Relaxed structures: ZnCr2S4

In ZnCr2S4, a fraction x of the Zn atoms was replaced by Ca. Every composition used one cell of 14 atoms with 2 of these sites, and the atoms and the lattice relaxed.

CaCr2S4 (Fd-3m), spin-polarized, relaxed in PBE (VASP):
{"group": "Fd-3m", "origin": 2, "cell": {"a": 10.551}, "sites": [["Ca", "8b", 0.125, 0.125, 0.625], ["Cr", "16c", 0, 0, 0], ["S", "32e", 0.0195, 0.0195, 0.2305]]}
